Relaxed structures: Mg2SnGeO6

One point defect at a time was put into Mg2SnGeO6: O vacancy (site 2 of 2); Sn vacancy. The perfect cell has 40 atoms. Its lattice was held, and the atoms relaxed.

Mg2SnGeO6 (R3), relaxed in PBEsol:
{"group": "R3", "cell": {"a": 5.131, "c": 13.864}, "sites": [["Ge", "3a", 0, 0, 0.8484], ["Mg", "3a", 0, 0, 0.3572], ["Mg", "3a", 0, 0, 0.6411], ["O", "9b", 0.038, 0.7003, 0.9143], ["O", "9b", 0.0461, 0.3748, 0.421], ["Sn", "3a", 0, 0, 0.1475]]}

A neutral O vacancy (site 2 of 2) in Mg2SnGeO6 (R3), 40-atom cell, relaxed in PBEsol:
39
Lattice="0 -5.925 -4.6212 -5.1312 2.9625 -4.6212 5.1312 2.9625 -4.6212" pbc="T T T"
Ge -0.011 0.009 -11.762
O -0.767 1.317 -10.489
O -0.749 -1.274 -10.42
O 1.464 -0.031 -10.409
Mg 2.679 -1.465 -9.674
Mg -0.017 2.984 -9.594
Mg -2.548 -1.53 -9.521
Mg -0.078 0.116 -8.949
O 3.482 -2.806 -8.087
O 3.182 -0.063 -8.09
O 0.918 1.654 -8.053
O -1.6 2.807 -8.052
O -1.673 -2.797 -8.036
O -4.171 -1.634 -8.016
O -1.861 -0.028 -8.001
O 0.656 4.43 -8.044
Ge 0.085 -2.886 -7.222
Ge 2.564 1.461 -7.154
Ge -2.568 1.475 -7.121
Sn 2.497 -1.539 -6.69
Sn -0.004 2.967 -6.661
Sn -2.553 -1.494 -6.624
O -0.698 -4.205 -5.885
O 1.789 0.199 -5.876
O 4.04 1.465 -5.858
O -0.735 -1.648 -5.778
O -3.331 0.197 -5.818
O -1.084 1.478 -5.819
O -3.296 2.764 -5.826
O 1.829 2.799 -5.817
O 1.559 -3.02 -5.71
Mg -0.002 0.013 -4.95
Mg 0.03 -2.963 -4.29
Mg -2.573 1.473 -4.257
Mg 2.561 1.461 -4.285
O 0.691 1.418 -3.473
O 0.936 -1.328 -3.418
O -1.619 -0.156 -3.424
Sn 0.013 0.012 -2.065

A neutral Sn vacancy in Mg2SnGeO6 (R3), 40-atom cell, spin-polarized, relaxed in PBEsol:
{"group": "R3", "cell": {"a": 10.262, "c": 13.864}, "sites": [["Ge", "3a", 0, 0, 0.1501], ["Ge", "9b", 0.1653, 0.3387, 0.4821], ["Mg", "3a", 0, 0, 0.3582], ["Mg", "3a", 0, 0, 0.671], ["Mg", "9b", 0.1664, 0.334, 0.9752], ["Mg", "9b", 0.1685, 0.3378, 0.6956], ["O", "9b", 0.02, 0.3362, 0.5769], ["O", "9b", 0.0214, 0.6677, 0.0848], ["O", "9b", 0.023, 0.1697, 0.0836], ["O", "9b", 0.0238, 0.8365, 0.5819], ["O", "9b", 0.1421, 0.6953, 0.5797], ["O", "9b", 0.1454, 0.1427, 0.2441], ["O", "9b", 0.1533, 0.4831, 0.087], ["O", "9b", 0.1736, 0.4909, 0.413], ["Sn", "9b", 0.1647, 0.8305, 0.1854]]}
